Crystal record: Pb6OS5 (C2/m)

The starting structure is that of PbS (Fm-3m), with 1/6 of the S replaced by O in one ordered arrangement.

Method
PBE: plane-wave DFT (VASP), gave the structure
PBE0@PBE: hybrid DFT (GPAW), at the PBE geometry
SevenNet-0: machine-learned potential, relaxed for itself

Computing times, on virtual CPUs of a shared server
Method | k-points | One run
PBE (VASP) | 6×4×6 | not given
r2SCAN (VASP) | 6×4×6 | not given
PBE0@PBE (GPAW) | 3×2×3 | 13 min on 6 CPUs
SevenNet-0 | n/a | under 1 s on 1 CPU
One run is the wall time to compute the 12-atom cell from scratch, at fixed geometry with those k-points, plus any analysis of its bands, orbitals and charges, which differs between methods.

A machine-learned potential finds that this structure, once disturbed, distorts and gains at least 20 meV per atom. The PBE0@PBE k-mesh misses a band edge, which was reached by a step of 0.48 eV along the PBE bands. Spin-orbit coupling is left out of the properties listed below, though the crystal holds Pb. The formation energy's elemental references include the S8 molecule.

Structure
The crystal is monoclinic (C2/m). Its primitive cell in extended XYZ format, in Å:
12
Lattice="0 4.1732 0 -2.3974 0 6.7526 8.404 -2.0866 6.7573" pbc="T T T"
O 0 2.087 0
S 1.245 0 6.789
S 4.762 2.087 6.721
S -1.199 0 3.376
S 2.212 2.087 3.305
S 3.795 0 10.205
Pb 6.234 0 8.258
Pb 1.065 0 1.54
Pb 2.465 2.087 8.526
Pb 4.942 2.087 11.97
Pb -0.227 2.087 5.252
Pb 3.542 0 4.983

Properties
Method | Band gap (eV) | Formation energy (eV/atom) | Volume per atom (Å³) | Bulk modulus (GPa)
PBE | 0.34 | −0.577 | 25.37 | n/a
PBE0@PBE | 1.20 | n/a | n/a | n/a
SevenNet-0 | n/a | −0.572 | 26.14 | 38

In PBE the gap is nearly direct; the valence edge is mainly S p and Pb s; the conduction edge is mainly Pb p and S s. Local-orbital LDA in the program SIESTA disagrees on the formation energy, giving −0.800 eV/atom.

Stability
At 0 K, SevenNet-0 finds it unstable, with imaginary vibration at the zone centre (down to 108i cm⁻¹).